Relaxed structures: CeSi

A uniaxial stress strained CeSi along [010]. Positive strain is tensile. The atoms and the rest of the lattice relaxed, so that the only stress is the imposed one.

CeSi (Pnma), spin-polarized, relaxed in PBEsol (VASP):
{"group": "Pnma", "cell": {"a": 8.108, "b": 3.835, "c": 5.728}, "sites": [["Ce", "4c", 0.183, 0.25, 0.3838], ["Si", "4c", 0.0341, 0.25, 0.8756]]}

CeSi (Pnma), -1.6% uniaxial strain along [010], spin-polarized, relaxed in PBEsol (VASP):
{"group": "Pnma", "cell": {"a": 8.189, "b": 3.773, "c": 5.72}, "sites": [["Ce", "4c", 0.1842, 0.25, 0.3846], ["Si", "4c", 0.0338, 0.25, 0.8744]]}

CeSi (Pnma), -0.8% uniaxial strain along [010], spin-polarized, relaxed in PBEsol (VASP):
{"group": "Pnma", "cell": {"a": 8.148, "b": 3.804, "c": 5.725}, "sites": [["Ce", "4c", 0.1836, 0.25, 0.3843], ["Si", "4c", 0.034, 0.25, 0.875]]}

CeSi (Pnma), +0.8% uniaxial strain along [010], spin-polarized, relaxed in PBEsol (VASP):
{"group": "Pnma", "cell": {"a": 8.069, "b": 3.865, "c": 5.73}, "sites": [["Ce", "4c", 0.1824, 0.25, 0.3834], ["Si", "4c", 0.0343, 0.25, 0.8761]]}

CeSi (Pnma), +1.6% uniaxial strain along [010], spin-polarized, relaxed in PBEsol (VASP):
{"group": "Pnma", "cell": {"a": 8.03, "b": 3.896, "c": 5.73}, "sites": [["Ce", "4c", 0.1819, 0.25, 0.3829], ["Si", "4c", 0.0344, 0.25, 0.8765]]}

CeSi (Pnma), +1.6% uniaxial strain along [010], other dimensions held, spin-polarized, relaxed in PBEsol (VASP):
{"group": "Pnma", "cell": {"a": 8.108, "b": 3.896, "c": 5.728}, "sites": [["Ce", "4c", 0.1833, 0.25, 0.3825], ["Si", "4c", 0.0338, 0.25, 0.8757]]}
